Relaxed structures: Ca4SmB3O10

In Ca4SmB3O10, one Ca atom in 8 (site 1 of 2) was replaced by Na, Sr or La. All runs used one cell of 36 atoms, in which the atoms and the lattice relaxed.

Ca4SmB3O10 (Cm), spin-polarized, relaxed in PBEsol:
{"group": "Cm", "cell": {"a": 8.041, "b": 16.006, "c": 3.539, "beta": 101.31}, "sites": [["B", "2a", 0.2671, 0, 0.6278], ["B", "4b", 0.1886, 0.3056, 0.2433], ["Ca", "4b", 0.0005, 0.113, 0.0006], ["Ca", "4b", 0.3755, 0.1833, 0.6666], ["O", "2a", 0.318, 0.5, 0.9114], ["O", "2a", 0.4432, 0, 0.7263], ["O", "4b", 0.0477, 0.3556, 0.2426], ["O", "4b", 0.1733, 0.2303, 0.0501], ["O", "4b", 0.1807, 0.0749, 0.5792], ["O", "4b", 0.3465, 0.3299, 0.4423], ["Sm", "2a", 0.142, 0.5, 0.3279]]}

Sr substituting for Ca (site 1 of 2) in Ca4SmB3O10 (Cm), 1 in 8, spin-polarized, relaxed in PBEsol:
36
Lattice="1.3967 0.0151 -6.9826 -8.1044 0.007 -0.0163 -4.0593 8.0255 -0.0267" pbc="T T T"
Ca -2.593 6.233 -6.987
O -9.293 8.032 -6.684
O -6.432 7.818 -6.034
Ca -2.017 2.987 -5.855
Ca -5.833 5.216 -5.768
B -5.1 8.022 -5.689
O -0.521 1.255 -5.497
O -4.299 6.902 -5.515
O -5.927 2.935 -4.994
O -9.821 5.49 -5.04
Sm -8.333 7.909 -4.653
O -3.69 2.232 -4.39
B -8.768 4.904 -4.36
B -4.734 3.146 -4.335
O -7.564 5.588 -4.299
O -8.957 3.675 -3.777
O -4.556 4.333 -3.633
Ca -7.453 1.89 -3.542
Ca -3.303 6.297 -3.5
O -5.977 0.091 -3.194
O -7.136 7.821 -2.552
Ca -2.69 2.959 -2.4
Ca -6.535 5.163 -2.302
B -5.789 8.002 -2.251
O -1.171 1.229 -2.181
O -5.023 6.878 -1.988
O -6.545 2.886 -1.647
O -10.459 5.607 -1.584
Sm -9.032 7.866 -1.179
O -4.351 2.189 -0.898
B -5.398 3.099 -0.908
B -9.475 4.923 -0.894
O -8.232 5.524 -0.793
O -9.774 3.702 -0.34
O -5.284 4.273 -0.166
Sr -8.155 1.854 -0.054

La substituting for Ca (site 1 of 2) in Ca4SmB3O10 (Cm), 1 in 8, spin-polarized, relaxed in PBEsol:
36
Lattice="1.4135 0.0056 -7.0384 -8.1495 0.0105 -0.0059 -4.0861 8.0285 -0.0109" pbc="T T T"
Ca -2.584 6.188 -7.034
O -5.376 0.059 -6.733
O -6.405 7.831 -6.041
Ca -2.023 2.964 -5.88
Ca -5.891 5.298 -5.792
B -5.081 8.014 -5.724
O -0.449 1.257 -5.57
O -4.268 6.906 -5.553
O -5.949 2.914 -5.08
O -1.738 5.379 -5.081
Sm -8.383 7.915 -4.651
O -3.705 2.307 -4.416
B -4.772 3.184 -4.382
B -8.823 4.85 -4.38
O -7.631 5.549 -4.311
O -9 3.622 -3.785
O -4.683 4.372 -3.68
Ca -7.463 1.875 -3.545
Ca -3.293 6.286 -3.519
O -6.071 0.097 -3.214
O -7.108 7.818 -2.544
Ca -2.707 2.979 -2.414
Ca -6.594 5.241 -2.299
B -5.784 8 -2.227
O -1.145 1.245 -2.125
O -4.994 6.891 -1.978
O -6.613 2.883 -1.603
O -10.566 5.436 -1.598
Sm -9.076 7.903 -1.184
O -4.371 2.28 -0.907
B -5.44 3.151 -0.893
B -9.531 4.87 -0.881
O -8.317 5.515 -0.786
O -9.766 3.642 -0.283
O -5.381 4.322 -0.158
La -8.162 1.819 -0.031
